Relaxed structures: AlNbO4

In AlNbO4, every Nb atom was replaced by P, Ta or Bi. Each began in the structure of AlNbO4, and the atoms and the lattice relaxed within its symmetry.

AlPO4 (P-421m), unstable to distortion according to a learned potential, relaxed in PBEsol (GPAW):
{"group": "P-42_1m", "cell": {"a": 4.353, "c": 5.163}, "sites": [["Al", "2a", 0, 0, 0], ["O", "4e", 0.1856, 0.3144, 0.16], ["O", "4e", 0.2089, 0.2911, 0.6271], ["P", "2c", 0, 0.5, 0.4091]]}

AlBiO4 (P-421m), unstable to distortion according to a learned potential, relaxed in PBEsol (GPAW):
{"group": "P-42_1m", "cell": {"a": 4.827, "c": 5.885}, "sites": [["Al", "2a", 0, 0, 0], ["Bi", "2c", 0, 0.5, 0.3946], ["O", "4e", 0.2058, 0.2942, 0.66], ["O", "4e", 0.2086, 0.2914, 0.1216]]}

AlBiO4 (P-421m), held on the lattice of AlNbO4, relaxed in PBEsol (GPAW):
{"group": "P-42_1m", "cell": {"a": 4.702, "c": 5.723}, "sites": [["Al", "2a", 0, 0, 0], ["Bi", "2c", 0, 0.5, 0.3992], ["O", "4e", 0.2039, 0.2961, 0.6698], ["O", "4e", 0.2113, 0.2887, 0.1264]]}
